Monoclinic SrCa3Y2O6 from first principles

This crystal was built from Ca2YS3 (P-3m1) by replacing S by O, then replacing 25% of the Ca by Sr in an ordered pattern.

How was it computed?
r2SCAN: meta-GGA DFT (our DFT code), gave the structure
PBEsol: plane-wave DFT (our DFT code), relaxed for itself
MACE-MPA-0: machine-learned potential, relaxed for itself

Computing times, on virtual CPUs of a shared AMD EPYC server
Method | k-points | One run
r2SCAN (our DFT code) | 10×10×10 | 4.6 min on 4 CPUs
r2SCAN (VASP) | 10×10×10 | not given
PBEsol (our DFT code) | 10×10×10 | 2.9 min on 2 CPUs
r2SCAN (our DFT code, second run) | 10×10×10 | 2.7 min on 2 CPUs
HISS (our DFT code) | 10×10×10 | 3.3 min on 16 CPUs
HSE06 (our DFT code) | 10×10×10 | 3 min on 16 CPUs
MACE-MPA-0 | n/a | under 1 s on 1 CPU
One run is the wall time to compute the 12-atom cell from scratch, at fixed geometry with those k-points, plus any analysis of its bands, orbitals and charges, which differs between methods.

The density of states is a broadened average over interpolated bands, and can be 20% or more from the value at the Fermi level itself.

Where are the atoms?
Monoclinic, Cm (No. 8), with a = 17.925 Å, b = 3.411 Å, c = 5.922 Å, β = 109.3°
O 2a (0.2525, 0, 0.244), 2a (0.7560, 0, 0.765), 2a (0.4182, 0, 0.750), 2a (0.9184, 0, 0.253), 2a (0.5761, 0, 0.230), 2a (0.0792, 0, 0.758)
Sr 2a (0.1670, 0, 0.501)
Ca 2a (0.6680, 0, 0.000), 2a (0.8335, 0, 0.498), 2a (0.3335, 0, 0.002)
Y 2a (0.9982, 0, 0.998), 2a (0.4993, 0, 0.500)

What is known of its stability?
At 0 K, MACE-MPA-0 finds no imaginary vibration in a supercell of 24 atoms. Its r2SCAN energy of mixing from Ca2YO3 and Sr2YO3 in the P-3m1 structure is +13 meV/atom.

What does the calculation predict?
Property | Method and value
Formation energy (eV/atom) | r2SCAN gives −3.091, PBEsol gives −2.958, MACE-MPA-0 gives −2.972
Volume per atom (Å³) | r2SCAN gives 14.24, PBEsol gives 13.94, MACE-MPA-0 gives 15.12
Bulk modulus (GPa) | MACE-MPA-0 gives 95
Density of states within 0.4 eV of E_F (states/eV per atom) | r2SCAN gives 0.19, PBEsol gives 0.19

It has no band gap in r2SCAN, and the states at the Fermi level are mainly Y d. It has none in HISS or HSE06 either.